Relaxed structures: Ga2PAs

In Ga2PAs, every Ga atom was replaced by Al or Sn. Each began in the structure of Ga2PAs, and the atoms and the lattice relaxed within its symmetry.

Ga2PAs (R3m), relaxed in TM (VASP):
{"group": "R3m", "cell": {"a": 3.91, "c": 19.216}, "sites": [["As", "3a", 0, 0, 0.6221], ["Ga", "3a", 0, 0, 0], ["Ga", "3a", 0, 0, 0.4954], ["P", "3a", 0, 0, 0.1224]]}

Al2PAs (R3m), relaxed in TM (VASP):
{"group": "R3m", "cell": {"a": 3.925, "c": 19.242}, "sites": [["Al", "3a", 0, 0, 0.505], ["Al", "3a", 0, 0, 0.9999], ["As", "3a", 0, 0, 0.3779], ["P", "3a", 0, 0, 0.8772]]}

Sn2PAs (R3m), unstable to distortion according to a learned potential, relaxed in PBEsol (Quantum ESPRESSO):
{"group": "R3m", "cell": {"a": 3.995, "c": 27.044}, "sites": [["As", "3a", 0, 0, 0.6341], ["P", "3a", 0, 0, 0.1061], ["Sn", "3a", 0, 0, 0.0134], ["Sn", "3a", 0, 0, 0.4864]]}

Sn2PAs (R3m), unstable to distortion according to a learned potential, relaxed in LDA (GPAW):
{"group": "R3m", "cell": {"a": 3.958, "c": 26.509}, "sites": [["As", "3a", 0, 0, 0.6329], ["P", "3a", 0, 0, 0.1067], ["Sn", "3a", 0, 0, 0.0128], ["Sn", "3a", 0, 0, 0.4876]]}

Sn2PAs (R3m), unstable to distortion according to a learned potential, relaxed in TM (VASP):
{"group": "R3m", "cell": {"a": 3.961, "c": 27.524}, "sites": [["As", "3a", 0, 0, 0.3648], ["P", "3a", 0, 0, 0.895], ["Sn", "3a", 0, 0, 0.5145], ["Sn", "3a", 0, 0, 0.9857]]}

Al2PAs (R3m), held on the lattice of Ga2PAs, relaxed in r2SCAN (VASP):
{"group": "R3m", "cell": {"a": 3.929, "c": 19.257}, "sites": [["Al", "3a", 0, 0, 0], ["Al", "3a", 0, 0, 0.5049], ["As", "3a", 0, 0, 0.3778], ["P", "3a", 0, 0, 0.8773]]}

Al2PAs (R3m), held on the lattice of Ga2PAs, relaxed in LDA (GPAW):
{"group": "R3m", "cell": {"a": 3.912, "c": 19.171}, "sites": [["Al", "3a", 0, 0, 0], ["Al", "3a", 0, 0, 0.5049], ["As", "3a", 0, 0, 0.3778], ["P", "3a", 0, 0, 0.8772]]}

Al2PAs (R3m), held on the lattice of Ga2PAs, relaxed in TM (VASP):
{"group": "R3m", "cell": {"a": 3.909, "c": 19.233}, "sites": [["Al", "3a", 0, 0, 0.0002], ["Al", "3a", 0, 0, 0.4951], ["As", "3a", 0, 0, 0.622], ["P", "3a", 0, 0, 0.1228]]}
